Computed properties of LaReSi2 (Cmcm)

This crystal was modelled from LaMnSi2 (Cmcm) by replacing Mn by Re.

Structure relaxed by r2SCAN in a DFT program. Relaxed separately: the hybrid HSE06, PBEsol and the machine-learned potential SevenNet-0.

Computing times, on virtual CPUs of a shared AMD EPYC server
Method | k-points | One run
r2SCAN | 9×8×8 | 78 s on 1 CPU
PBEsol | 9×8×8 | 60 s on 1 CPU
r2SCAN (second run) | 9×8×8 | 48 s on 1 CPU
HSE06 | 7×7×7 | 50 s on 6 CPUs
HSE12s | 7×7×7 | 52 s on 6 CPUs
SevenNet-0 | n/a | under 1 s on 1 CPU
One run is the wall time to compute the 8-atom cell from scratch, at fixed geometry with those k-points, plus any analysis of its bands, orbitals and charges, which differs between methods.

HSE06 tends to make a metal's bands too wide and its moments too large, so a GGA is often nearer to measurement. The density of states is a broadened average over interpolated bands, and can be 20% or more from the value at the Fermi level itself.

The crystal is orthorhombic (Cmcm). Its primitive cell in POSCAR format:
LaReSi2
1.0
0 0 -4.155
-4.3038 0 0
-2.1519 8.7518 0
Si Re La
4 2 2
Direct
0.75 0.6821 0.6359
0.25 0.3179 0.3641
0.75 0.5355 0.929
0.25 0.4645 0.071
0.75 0.2494 0.5013
0.25 0.7506 0.4987
0.75 0.8987 0.2026
0.25 0.1013 0.7974

Property | r2SCAN | HSE06 | PBEsol | SevenNet-0
Formation energy (eV/atom) | −0.576 | −0.595 | −0.569 | −0.579
Volume per atom (Å³) | 19.56 | 19.34 | 18.97 | 19.67
Bulk modulus (GPa) | n/a | n/a | 123 | 105
Density of states at E_F (states/eV per atom) | 0.49 | 0.34 | 0.57 | n/a
Shear modulus (GPa) | n/a | n/a | 59 | 28
Debye temperature from elasticity (K) | n/a | n/a | 333 | 232
Highest phonon at Γ (cm⁻¹) | 416 | 425 | 404 | 310

It has no band gap in r2SCAN, and the states at the Fermi level are mainly Re d and La d. It has none in HSE06 or HSE12s either.

At 0 K, r2SCAN finds no imaginary vibration at the zone centre.